Relaxed structures: MoN

In MoN, one Mo atom in 16 (site 1 of 2) was replaced by Nb, W or Bi. All runs used one cell of 32 atoms, in which the atoms and the lattice relaxed.

Nb substituting for Mo (site 1 of 2) in MoN (P63/mmc), 1 in 16, relaxed in LDA:
{"group": "P-6m2", "cell": {"a": 5.643, "c": 11.25}, "sites": [["Mo", "1b", 0, 0, 0.5], ["Mo", "2g", 0, 0, 0.2506], ["Mo", "3j", 0.5001, 0.0001, 0], ["Mo", "3k", 0.5, 0.0001, 0.5], ["Mo", "6n", 0.0013, 0.5007, 0.2502], ["N", "2h", "1/3", "2/3", 0.3794], ["N", "2i", "2/3", "1/3", 0.1211], ["N", "6n", 0.1676, 0.3352, 0.122], ["N", "6n", 0.3336, 0.1668, 0.3794], ["Nb", "1a", 0, 0, 0]]}

W substituting for Mo (site 1 of 2) in MoN (P63/mmc), 1 in 16, relaxed in LDA:
{"group": "P-6m2", "cell": {"a": 5.634, "c": 11.249}, "sites": [["Mo", "1b", 0, 0, 0.5], ["Mo", "2g", 0, 0, 0.251], ["Mo", "3j", 0.5004, 0.0009, 0], ["Mo", "3k", 0, 0.5, 0.5], ["Mo", "6n", 0.0006, 0.5003, 0.2503], ["N", "2h", "1/3", "2/3", 0.3792], ["N", "2i", "2/3", "1/3", 0.1215], ["N", "6n", 0.1656, 0.3313, 0.1201], ["N", "6n", 0.3336, 0.1668, 0.379], ["W", "1a", 0, 0, 0]]}

Bi substituting for Mo (site 1 of 2) in MoN (P63/mmc), 1 in 16, relaxed in LDA:
{"group": "P-6m2", "cell": {"a": 5.71, "c": 11.347}, "sites": [["Bi", "1a", 0, 0, 0], ["Mo", "1b", 0, 0, 0.5], ["Mo", "2g", 0, 0, 0.2537], ["Mo", "3j", 0.0017, 0.5008, 0], ["Mo", "3k", 0.0016, 0.5008, 0.5], ["Mo", "6n", 0.507, 0.014, 0.2534], ["N", "2h", "1/3", "2/3", 0.3774], ["N", "2i", "2/3", "1/3", 0.1168], ["N", "6n", 0.176, 0.352, 0.14], ["N", "6n", 0.3343, 0.1672, 0.3832]]}
